Orthorhombic HfZrIr4Ga2 from first principles

This crystal was built from TiIr2Ga (I4/mmm) by replacing Ti by Hf, then replacing 50% of the Hf by Zr in an ordered pattern.

How was it computed?
Structure relaxed by r2SCAN in our DFT code. Relaxed separately: the hybrid HSE06 (our DFT code), PBEsol (our DFT code) and the machine-learned potential SevenNet-l3i5.

Computing times, on virtual CPUs of a shared Intel Xeon server
Method | k-points | One run
r2SCAN (our DFT code) | 8×8×7 | 4.8 min on 1 CPU
r2SCAN (VASP) | 8×8×7 | not given
PBEsol (our DFT code) | 8×8×7 | 79 s on 1 CPU
OFR2 (VASP) | 8×8×7 | not given
SCAN (VASP) | 8×8×7 | not given
HSE06 (our DFT code) | 7×7×6 | 3.8 min on 6 CPUs
SevenNet-l3i5 | n/a | under 1 s on 1 CPU
One run is the wall time to compute the 8-atom cell from scratch, at fixed geometry with those k-points, plus any analysis of its bands, orbitals and charges, which differs between methods.

HSE06 tends to make a metal's bands too wide and its moments too large, so a GGA is often nearer to measurement. The density of states is a broadened average over interpolated bands, and can be 20% or more from the value at the Fermi level itself.

Where are the atoms?
{"space_group": "Cmmm (No. 65)", "abc_angstrom": [5.931, 7.135, 5.931], "angles": [90, 90, 90], "sites": [["Zr", "2a", 0, 0, 0], ["Hf", "2c", 0, 0.5, 0.5], ["Ga", "2b", 0, 0.5, 0], ["Ga", "2d", 0, 0, 0.5], ["Ir", "8m", 0.25, 0.25, 0.2514]]}

What does the calculation predict?
Property | Method and value
Formation energy (eV/atom) | r2SCAN gives −0.856, HSE06 gives −0.978, PBEsol gives −0.775, SevenNet-l3i5 gives −0.741
Volume per atom (Å³) | r2SCAN gives 15.69, HSE06 gives 15.61, PBEsol gives 15.46, SevenNet-l3i5 gives 15.91
Bulk modulus (GPa) | HSE06 gives 236, PBEsol gives 235, SevenNet-l3i5 gives 206
Density of states within 0.4 eV of E_F (states/eV per atom) | r2SCAN gives 0.23, HSE06 gives 0.18, PBEsol gives 0.25
Shear modulus (GPa) | HSE06 gives 106, PBEsol gives 90, SevenNet-l3i5 gives 57
Debye temperature from elasticity (K) | HSE06 gives 347, PBEsol gives 320, SevenNet-l3i5 gives 257

It has no band gap in r2SCAN. It has none in HSE06 either.

What is known of its stability?
At 0 K, r2SCAN finds no imaginary vibration at the zone centre.